Relaxed structures: GaAl5

Films of GaAl5 with (100) faces were cut to different thicknesses. Each has the bulk's composition, and bare surfaces. The in-plane lattice was held at the bulk's, and all atoms relaxed.

The (100) surface of GaAl5 (C2/m), 12.1 Å film, relaxed in PBEsol (GPAW):
12
Lattice="2.9111 0 0 0 5.6123 0 0 0 23.0965" pbc="T T F"
Al 0 0.038 6.472
Al 0 2.853 6.482
Al 1.456 1.441 8.508
Ga 1.456 4.254 8.531
Al 0 2.841 10.546
Al 0 0.052 10.561
Al 1.456 4.242 12.536
Al 1.456 1.454 12.55
Ga 0 0.041 14.565
Al 0 2.853 14.589
Al 1.456 1.442 16.615
Al 1.456 4.256 16.624
